Ba2CoNiSb2 (P-6m2)

Ba2CoNiSb2 was derived from Ba2PdNiSb2 (P-6m2) by replacing Pd by Co.

PBEsol: plane-wave DFT (our DFT code), gave the structure
HSE06: hybrid DFT (our DFT code), relaxed for itself
MACE-MPA-0: machine-learned potential, relaxed for itself

Computing times, on virtual CPUs of a shared AMD EPYC server
Method | k-points | One run
PBEsol (our DFT code) | 10×10×4 | 98 s on 1 CPU
r2SCAN (our DFT code) | 10×10×4 | 1.9 min on 1 CPU
HSE06 (our DFT code) | 8×8×3 | 79 s on 8 CPUs
HSE06 (VASP) | 8×8×4 | not given
MACE-MPA-0 | n/a | under 1 s on 1 CPU
PBEsol+DMFT (w2dynamics) | 10×10×4 | not given
One run is the wall time to compute the 6-atom cell from scratch, at fixed geometry with those k-points, plus any analysis of its bands, orbitals and charges, which differs between methods. HSE06 (VASP) takes its exact exchange from every second k-point along each axis. DMFT's k-points and times are for primitive cells, which can have fewer atoms, and one run covers its bands and all the iterations of its loop.

HSE06 tends to make a metal's bands too wide and its moments too large, so a GGA is often nearer to measurement. The density of states is a broadened average over interpolated bands, and can be 20% or more from the value at the Fermi level itself. Bulk Ba2CoNiSb2 was computed with parallel spins. At its relaxed geometry under PBEsol, the lower of two antiparallel starts ends within 15 meV per magnetic atom, so the true order is left open.

data_Ba2CoNiSb2
_symmetry_space_group_name_H-M 'P-6m2'
_symmetry_Int_Tables_number 187
_cell_length_a 4.358
_cell_length_b 4.358
_cell_length_c 9.839
_cell_angle_alpha 90
_cell_angle_beta 90
_cell_angle_gamma 120
loop_
_atom_site_label
_atom_site_fract_x
_atom_site_fract_y
_atom_site_fract_z
Ni1 0.3333 0.6667 0
Co1 0.6667 0.3333 0.5
Sb1 0.3333 0.6667 0.5
Sb2 0.6667 0.3333 0
Ba1 0 0 0.2492

Formation energy (eV/atom): PBEsol gives −0.482, MACE-MPA-0 gives −0.481
Spin moment per atom (μB): PBEsol gives 0.25, HSE06 gives 0.36
Volume per atom (Å³): PBEsol gives 26.97, MACE-MPA-0 gives 28.97
Bulk modulus (GPa): PBEsol gives 56, MACE-MPA-0 gives 45
Density of states at E_F (states/eV per atom): PBEsol gives 1.09, HSE06 gives 0.25

It has no band gap in PBEsol, and the states at the Fermi level are mainly Co d, Sb p and Ni d. It has none in HSE06 either. Dynamical mean-field theory (PBEsol+DMFT in w2dynamics; U = 7.3 eV and J = 0.88 eV on Co d; U = 8.5 eV and J = 0.93 eV on Ni d; a static U of 2 eV on Sb p) describes the paramagnet at 600 K. Such results depend on U and J, and some true Mott insulators stay metals. The paramagnet is a bad metal, in which d electrons of Co scatter too strongly to form quasiparticles, so it has no mass enhancement. It has unscreened d moments of up to 1.4 μB.

At 0 K, PBEsol finds no imaginary vibration at the zone centre, though r2SCAN in our DFT code finds it unstable, with imaginary vibration at the zone centre (down to 342i cm⁻¹).